Relaxed structures: Cd4S2SeTe

Shear strain was applied to Cd4S2SeTe between [0001] and [1-100]. The strain is the decrease of the right angle between them, in hundredths of a radian. Indices refer to the conventional cell of the ordered crystal (P3m1). Only the atoms relaxed in the strained cells.

Cd4S2SeTe (P3m1), +1.2% shear strain between [0001] and [1-100], relaxed in PBEsol (VASP):
{"group": "Cm", "cell": {"a": 7.416, "b": 4.281, "c": 14.04, "beta": 90.69}, "sites": [["Cd", "2a", 0.0009, 0, 0.7492], ["Cd", "2a", 0.0021, 0, 0.2331], ["Cd", "2a", 0.3325, 0, 0.519], ["Cd", "2a", 0.3338, 0, 0.0015], ["S", "2a", 0.3331, 0, 0.698], ["S", "2a", 0.3341, 0, 0.1819], ["Se", "2a", 0.4992, 0.5, 0.9376], ["Te", "2a", 0.4976, 0.5, 0.4337]]}

Cd4S2SeTe (P3m1), +2.4% shear strain between [0001] and [1-100], relaxed in PBEsol (VASP):
{"group": "Cm", "cell": {"a": 7.416, "b": 4.281, "c": 14.041, "beta": 91.38}, "sites": [["Cd", "2a", 0.0018, 0, 0.7492], ["Cd", "2a", 0.0039, 0, 0.2332], ["Cd", "2a", 0.3317, 0, 0.519], ["Cd", "2a", 0.3344, 0, 0.0015], ["S", "2a", 0.3329, 0, 0.698], ["S", "2a", 0.3347, 0, 0.1819], ["Se", "2a", 0.4985, 0.5, 0.9376], ["Te", "2a", 0.4953, 0.5, 0.4337]]}

Cd4S2SeTe (P3m1), +3.6% shear strain between [0001] and [1-100], relaxed in PBEsol (VASP):
{"group": "Cm", "cell": {"a": 7.417, "b": 4.281, "c": 14.042, "beta": 92.06}, "sites": [["Cd", "2a", 0.0028, 0, 0.7492], ["Cd", "2a", 0.0063, 0, 0.2333], ["Cd", "2a", 0.3303, 0, 0.5189], ["Cd", "2a", 0.3352, 0, 0.0015], ["S", "2a", 0.3327, 0, 0.698], ["S", "2a", 0.336, 0, 0.1819], ["Se", "2a", 0.498, 0.5, 0.9375], ["Te", "2a", 0.4922, 0.5, 0.4336]]}
